PoTeSe4 (P2/m)

PoTeSe4 was modelled from TeSe2 (C2/m) by replacing 50% of the Te by Po in an ordered pattern.

r2SCAN+D3(BJ): meta-GGA DFT (our DFT code), gave the structure
HSE06+D3(BJ): hybrid DFT (VASP), at the r2SCAN+D3(BJ) geometry
rVV10: plane-wave DFT (our DFT code), relaxed for itself

Computing times, on virtual CPUs of a shared AMD EPYC server
Method | k-points | One run
r2SCAN+D3(BJ) (our DFT code) | 6×4×2 | 64 s on 2 CPUs
r2SCAN+D3(BJ) (VASP) | 6×4×2 | not given
rVV10 (our DFT code) | 6×4×2 | 49 s on 2 CPUs
r2SCAN+rVV10 (VASP) | 6×4×2 | not given
HSE06+D3(BJ) (VASP) | 3×2×1 | not given
HISS+SOC (our DFT code) | 3×2×1 | 3.5 min on 6 CPUs
One run is the wall time to compute the 12-atom cell from scratch, at fixed geometry with those k-points, plus any analysis of its bands, orbitals and charges, which differs between methods.

Spin-orbit coupling is left out of the properties listed below, though the crystal holds Te. Spin-orbit coupling splits the 6p bands of Po by 2 eV or more, so the gaps, masses and densities of states of a method without it are rough.

Property | Method and value
Band gap (eV) | r2SCAN+D3(BJ) gives 0.38, HSE06+D3(BJ) gives 0.63, rVV10 gives 0.00
Formation energy (eV/atom) | r2SCAN+D3(BJ) gives −0.061, rVV10 gives −0.039
Volume per atom (Å³) | r2SCAN+D3(BJ) gives 28.53, rVV10 gives 29.40
Bulk modulus (GPa) | rVV10 gives 33

In r2SCAN+D3(BJ) the gap is direct in this ordered cell; the valence edge is mainly Se p; the conduction edge is mainly Te p and Po p. VdW-DF2 in the program VASP disagrees on the volume per atom, giving 32.58 Å³.

At 0 K, r2SCAN+D3(BJ) finds no imaginary vibration at the zone centre.

The crystal is monoclinic (P2/m). Its primitive cell in POSCAR format:
PoTeSe4
1.0
-3.4631 1.9994 0.0153
3.4564 5.9869 -0.028
-1.1964 -1.9775 -12.375
Se Te Po
8 2 2
Direct
0 0.8711 0.6359
0.5 0.3844 0.6345
0 0.1289 0.3641
0.5 0.6156 0.3655
0 0.7178 0.1362
0.5 0.2038 0.134
0 0.2822 0.8638
0.5 0.7962 0.866
0 0 0
0 0.5 0.5
0.5 0.5 0
0.5 0 0.5